Relaxed structures: MgPtCuIn

Films of MgPtCuIn with (110) faces were cut to different thicknesses. Each has the bulk's composition, and bare surfaces. The in-plane lattice was held at the bulk's, and all atoms relaxed.

MgPtCuIn (F-43m), relaxed in PBEsol:
{"group": "F-43m", "cell": {"a": 6.354}, "sites": [["Cu", "4d", 0.25, 0.25, 0.75], ["In", "4b", 0, 0, 0.5], ["Mg", "4a", 0, 0, 0], ["Pt", "4c", 0.25, 0.25, 0.25]]}

MgPtCuIn (F-43m), relaxed in r2SCAN+SOC:
{"group": "F-43m", "cell": {"a": 6.376}, "sites": [["Cu", "4d", 0.25, 0.25, 0.75], ["In", "4b", 0, 0, 0.5], ["Mg", "4a", 0, 0, 0], ["Pt", "4c", 0.25, 0.25, 0.25]]}

The (110) surface of MgPtCuIn (F-43m), 4.5 Å film, relaxed in r2SCAN:
8
Lattice="6.3802 0 0 0 4.5115 0 0 0 15.2471" pbc="T T F"
Mg 3.29 2.256 6.237
In 6.34 2.256 6.271
Cu 1.405 0 6.776
Pt 4.915 0 6.9
Pt 1.725 2.256 8.347
Cu 4.595 2.256 8.471
Mg 0.1 0 9.01
In 3.15 0 8.976

The (110) surface of MgPtCuIn (F-43m), 4.5 Å film, relaxed in PBEsol:
8
Lattice="6.3538 0 0 0 4.4928 0 0 0 15.2471" pbc="T T F"
Mg 3.268 2.246 6.222
In 6.32 2.246 6.281
Cu 1.393 0 6.792
Pt 4.903 0 6.893
Pt 1.726 2.246 8.354
Cu 4.57 2.246 8.455
Mg 0.091 0 9.025
In 3.143 0 8.966

The (110) surface of MgPtCuIn (F-43m), 4.5 Å film, relaxed in r2SCAN+SOC:
8
Lattice="6.376 0 0 0 4.5085 0 0 0 15.2471" pbc="T T F"
Mg 3.294 2.254 6.228
In 6.333 2.254 6.272
Cu 1.395 0 6.781
Pt 4.918 0 6.908
Pt 1.73 2.254 8.339
Cu 4.583 2.254 8.466
Mg 0.106 0 9.019
In 3.145 0 8.976

The (110) surface of MgPtCuIn (F-43m), 6.7 Å film, relaxed in r2SCAN:
12
Lattice="6.3802 0 0 0 4.5115 0 0 0 17.4941" pbc="T T F"
In 0.012 2.256 6.26
Mg 3.234 2.256 6.49
Cu 1.468 0 6.615
Pt 4.859 0 6.669
In 3.148 0 8.747
Mg 6.376 0 8.747
Pt 1.492 2.256 8.747
Cu 4.928 2.256 8.747
Pt 4.859 0 10.825
Cu 1.468 0 10.879
Mg 3.234 2.256 11.005
In 0.012 2.256 11.235

The (110) surface of MgPtCuIn (F-43m), 6.7 Å film, relaxed in PBEsol:
12
Lattice="6.3538 0 0 0 4.4928 0 0 0 17.4941" pbc="T T F"
In 0.012 2.246 6.283
Mg 3.217 2.246 6.476
Cu 1.47 0 6.634
Pt 4.837 0 6.667
In 3.142 0 8.747
Mg 6.346 0 8.747
Pt 1.494 2.246 8.747
Cu 4.89 2.246 8.747
Pt 4.837 0 10.827
Cu 1.47 0 10.861
Mg 3.217 2.246 11.018
In 0.012 2.246 11.211

The (110) surface of MgPtCuIn (F-43m), 6.7 Å film, relaxed in r2SCAN+SOC:
12
Lattice="6.376 0 0 0 4.5085 0 0 0 17.4941" pbc="T T F"
In 0.007 2.254 6.273
Mg 3.234 2.254 6.487
Cu 1.469 0 6.625
Pt 4.856 0 6.667
In 3.15 0 8.747
Mg 6.371 0 8.747
Pt 1.496 2.254 8.747
Cu 4.921 2.254 8.747
Pt 4.856 0 10.827
Cu 1.469 0 10.869
Mg 3.234 2.254 11.007
In 0.007 2.254 11.221

The (110) surface of MgPtCuIn (F-43m), 9.0 Å film, relaxed in r2SCAN:
16
Lattice="6.3802 0 0 0 4.5115 0 0 0 19.7412" pbc="T T F"
In 6.362 2.256 6.03
Mg 3.282 2.256 6.464
Cu 1.28 0 6.785
Pt 4.987 0 6.759
Pt 1.446 2.256 8.49
Cu 5.023 2.256 8.469
In 3.172 0 8.742
Mg 6.349 0 9.066
Mg 3.159 2.256 10.675
In 6.362 2.256 10.999
Cu 1.833 0 11.272
Pt 4.636 0 11.251
Pt 1.797 2.256 12.983
Cu 4.47 2.256 12.956
Mg 0.092 0 13.277
In 3.172 0 13.711

The (110) surface of MgPtCuIn (F-43m), 9.0 Å film, relaxed in PBEsol:
16
Lattice="6.3538 0 0 0 4.4928 0 0 0 19.7412" pbc="T T F"
In 6.338 2.246 6.044
Mg 3.262 2.246 6.454
Cu 1.282 0 6.802
Pt 4.968 0 6.768
Pt 1.437 2.246 8.486
Cu 4.996 2.246 8.465
In 3.162 0 8.751
Mg 6.323 0 9.075
Mg 3.147 2.246 10.666
In 6.339 2.246 10.99
Cu 1.819 0 11.277
Pt 4.614 0 11.256
Cu 4.459 2.246 12.939
Pt 1.791 2.246 12.974
Mg 0.086 0 13.287
In 3.161 0 13.697

The (110) surface of MgPtCuIn (F-43m), 9.0 Å film, relaxed in r2SCAN+SOC:
16
Lattice="6.376 0 0 0 4.5085 0 0 0 19.7412" pbc="T T F"
In 6.356 2.254 6.032
Mg 3.282 2.254 6.467
Cu 1.273 0 6.794
Pt 4.985 0 6.76
Pt 1.442 2.254 8.489
Cu 5.026 2.254 8.468
In 3.171 0 8.742
Mg 6.344 0 9.072
Mg 3.156 2.254 10.669
In 6.359 2.254 10.999
Cu 1.838 0 11.274
Pt 4.63 0 11.253
Cu 4.461 2.254 12.947
Pt 1.797 2.254 12.981
Mg 0.094 0 13.274
In 3.168 0 13.709

The (110) surface of MgPtCuIn (F-43m), 11.2 Å film, relaxed in r2SCAN:
20
Lattice="6.3802 0 0 0 4.5115 0 0 0 21.9883" pbc="T T F"
In 0.018 2.256 6.169
Mg 3.265 2.256 6.449
Cu 1.356 0 6.708
Pt 4.958 0 6.706
Pt 1.512 2.256 8.647
Cu 4.906 2.256 8.61
In 3.161 0 8.687
Mg 6.366 0 8.908
Cu 1.718 0 10.994
Pt 4.656 0 10.994
Mg 3.162 2.256 10.994
In 6.372 2.256 10.994
Mg 6.366 0 13.08
In 3.161 0 13.301
Pt 1.512 2.256 13.341
Cu 4.906 2.256 13.378
Cu 1.356 0 15.28
Pt 4.958 0 15.282
Mg 3.265 2.256 15.54
In 0.018 2.256 15.819

The (110) surface of MgPtCuIn (F-43m), 11.2 Å film, relaxed in PBEsol:
20
Lattice="6.3538 0 0 0 4.4928 0 0 0 21.9883" pbc="T T F"
In 0.019 2.246 6.186
Mg 3.248 2.246 6.444
Cu 1.353 0 6.732
Pt 4.939 0 6.72
Pt 1.505 2.246 8.641
Cu 4.88 2.246 8.61
In 3.15 0 8.697
Mg 6.34 0 8.921
Cu 1.714 0 10.994
Pt 4.635 0 10.994
Mg 3.15 2.246 10.994
In 6.349 2.246 10.994
Mg 6.34 0 13.067
In 3.15 0 13.292
Pt 1.505 2.246 13.347
Cu 4.88 2.246 13.378
Cu 1.353 0 15.256
Pt 4.939 0 15.269
Mg 3.248 2.246 15.544
In 0.019 2.246 15.803

The (110) surface of MgPtCuIn (F-43m), 11.2 Å film, relaxed in r2SCAN+SOC:
20
Lattice="6.376 0 0 0 4.5085 0 0 0 21.9883" pbc="T T F"
In 0.016 2.254 6.169
Mg 3.265 2.254 6.451
Cu 1.347 0 6.716
Pt 4.959 0 6.709
Pt 1.508 2.254 8.643
Cu 4.908 2.254 8.609
In 3.16 0 8.687
Mg 6.361 0 8.917
Cu 1.723 0 10.994
Pt 4.649 0 10.994
Mg 3.16 2.254 10.994
In 6.368 2.254 10.994
Mg 6.361 0 13.071
In 3.16 0 13.302
Pt 1.508 2.254 13.345
Cu 4.908 2.254 13.38
Cu 1.347 0 15.272
Pt 4.959 0 15.28
Mg 3.265 2.254 15.538
In 0.016 2.254 15.819
